Relaxed structures from a DFT study of Ag on B's site in BN (P63/mmc)

They can include metastable forms and reference structures, such as a clean host or a free molecule. Learned potentials proposed many of the starting structures, and made any amorphous part.

A periodic cell (AgB47N48, charge +1, net moment 1 μB), relaxed in DD-RSH-CAM:
96
Lattice="3.7508 -6.4965 6.5286 -7.5016 0 6.5286 -5.001 -8.662 0" pbc="T T T"
N -6.43 -8.029 1.733
N -3.566 -8.037 1.723
B -1.229 -5.049 1.733
N -3.747 -3.595 1.744
N -1.244 -3.611 1.72
B -2.494 -2.893 1.725
B 0.007 -2.902 1.721
N -2.517 -1.459 1.727
B -3.73 -9.447 1.787
B -2.423 -7.202 1.805
N -2.478 -5.769 1.823
N -5.008 -5.593 1.823
B -3.702 -5.025 1.835
N 0.005 -1.458 1.796
B -1.257 -0.776 1.8
B -3.756 -12.271 4.793
N -2.503 -11.548 4.759
B -2.501 -10.102 4.838
N 1.247 -5.055 4.768
N -4.998 -11.551 4.878
B -7.5 -10.109 4.916
B -5.001 -10.106 4.897
N -8.751 -9.384 4.884
N -6.25 -9.385 4.913
N -3.749 -9.385 4.886
N -1.25 -9.384 4.857
B -8.747 -7.943 4.854
B -6.249 -7.942 4.911
B -3.752 -7.94 4.908
B -1.251 -7.94 4.887
N -7.501 -7.219 4.895
N -5.001 -7.218 4.91
N -2.5 -7.22 4.909
N 0.001 -7.219 4.867
B -7.503 -5.775 4.897
B -5.001 -5.775 4.922
B -2.5 -5.776 4.923
B -0.006 -5.777 4.852
N -6.253 -5.053 4.918
N -3.75 -5.054 4.93
N -1.25 -5.054 4.908
B -6.251 -3.61 4.902
B -3.75 -3.61 4.929
B -1.249 -3.611 4.909
N -5.001 -2.888 4.909
N -2.499 -2.889 4.928
B -4.995 -1.449 4.858
Ag -1.248 -13.631 6.87
B -7.505 -11.551 8.136
N -7.495 -10.11 8.144
B -6.251 -9.38 8.143
N -6.238 -7.94 8.131
N -3.753 -7.933 8.128
B -4.997 -7.214 8.119
B -2.503 -7.221 8.137
N -5.004 -5.774 8.118
N -2.513 -5.78 8.125
B -3.756 -5.06 8.112
N -3.747 -3.62 8.127
N -6.261 -12.271 8.162
B -5.025 -11.537 8.22
N -9.978 -10.132 8.22
N -5.008 -10.101 8.173
N -2.517 -10.08 8.246
B -8.734 -9.392 8.196
B -3.767 -9.368 8.178
B -1.255 -9.377 8.23
N -8.71 -7.947 8.233
N -1.254 -7.943 8.173
B -7.472 -7.216 8.176
B -0.013 -7.222 8.216
N -7.493 -5.775 8.188
N -0.04 -5.777 8.227
B -6.249 -5.054 8.152
B -1.278 -5.05 8.164
N -6.247 -3.613 8.181
B -4.991 -2.908 8.166
B -3.825 -13.692 8.323
N -3.779 -12.259 8.326
B -2.558 -11.51 8.345
B -7.481 -14.452 11.218
N -8.751 -13.716 11.164
B -8.752 -12.248 11.205
B -5.021 -5.789 11.217
N -6.248 -13.717 11.296
B -6.246 -12.27 11.315
N -7.499 -11.548 11.281
B -3.751 -7.946 11.321
N -5.003 -7.222 11.292
N -2.498 -7.224 11.3
N -5.003 -11.549 11.395
B -7.502 -10.102 11.353
B -5.002 -10.105 11.394
N -6.252 -9.386 11.384
N -3.751 -9.383 11.399
B -6.256 -7.945 11.361
